Cubic Cr3Pt from first principles

This crystal was built from Mn3Pt (Pm-3m) by replacing Mn by Cr.

How was it computed?
The geometry is from PBEsol (GPAW, 550 eV cutoff) under symmetry constraints. Single-point runs followed with the hybrid HSE06 (VASP). Values from the machine-learned potential SevenNet-l3i5 and r2SCAN (VASP) follow a separate relaxation.

Computing times, on virtual CPUs of a shared Intel Xeon server
Method | k-points | One run
PBEsol (GPAW) | 10×10×10 | 38 s on 2 CPUs
r2SCAN (VASP) | 10×10×10 | not given
rMS-RPBEl (VASP) | 10×10×10 | not given
HSE06 (VASP) | 8×8×8 | not given
RPA@PBEsol (VASP) | n/a | not given
SevenNet-l3i5 | n/a | under 1 s on 1 CPU
PBEsol+DMFT (w2dynamics) | 18×18×18 | not given
One run is the wall time to compute the 4-atom cell from scratch, at fixed geometry with those k-points, plus any analysis of its bands, orbitals and charges, which differs between methods. HSE06 (VASP) takes its exact exchange from every second k-point along each axis. The RPA's time for a cell covers about twenty starts of its program, on the primitive cell and several k-meshes, which count as one run. DMFT's k-points and times are for primitive cells, which can have fewer atoms, and one run covers its bands and all the iterations of its loop.

A machine-learned potential finds that this structure, once disturbed, distorts and gains at least 17 meV per atom. The properties listed below are for a state with no moment on Cr. HSE06 tends to make a metal's bands too wide and its moments too large, so a GGA is often nearer to measurement. The density of states is a broadened average over interpolated bands, and can be 20% or more from the value at the Fermi level itself.

Where are the atoms?
The crystal is cubic (Pm-3m). Its primitive cell in POSCAR format:
Cr3Pt
1.0
3.6611 0 0
0 3.6611 0
0 0 3.6611
Cr Pt
3 1
Direct
0 0.5 0.5
0.5 0 0.5
0.5 0.5 0
0 0 0

What does the calculation predict?
Formation energy (eV/atom): PBEsol gives 0.019, SevenNet-l3i5 gives 0.013, r2SCAN gives 0.258
Volume per atom (Å³): PBEsol gives 12.27, SevenNet-l3i5 gives 12.88, r2SCAN gives 12.38
Bulk modulus (GPa): SevenNet-l3i5 gives 261, r2SCAN gives 284
Density of states at E_F (states/eV per atom): PBEsol gives 1.20, HSE06 gives 0.53, r2SCAN gives 1.10
Shear modulus (GPa): SevenNet-l3i5 gives 78, r2SCAN gives 130
Debye temperature from elasticity (K): SevenNet-l3i5 gives 376, r2SCAN gives 479
Highest phonon at Γ (cm⁻¹): SevenNet-l3i5 gives 242, r2SCAN gives 273

It has no band gap in PBEsol, and the states at the Fermi level are mainly Cr d. It has none in HSE06 either. Dynamical mean-field theory (PBEsol+DMFT in w2dynamics; U = 4.5 eV and J = 0.7 eV on Cr d) describes the paramagnet at 600 K. Such results depend on U and J. The paramagnet is a Fermi liquid. It has a mass enhancement of 1.5 and no large unscreened d moment.

What is known of its stability?
At 0 K, PBEsol in the program VASP finds no imaginary vibration at the zone centre, though SevenNet-l3i5 finds it unstable, with imaginary vibration at the zone centre (down to 66i cm⁻¹). The RPA's numerical error is about 5 meV per atom in a crystal with a clear gap and 15 in one without (40 in a magnetic metal), or at times three times that, so it doesn't resolve smaller differences. Its formation energies count from magnetic elements whose own energies can be 0.1 to 0.2 eV per atom off. In RPA@PBEsol (VASP), at the PBEsol geometry and so with some strain energy, this crystal's formation energy from the elements is −0.023 eV/atom.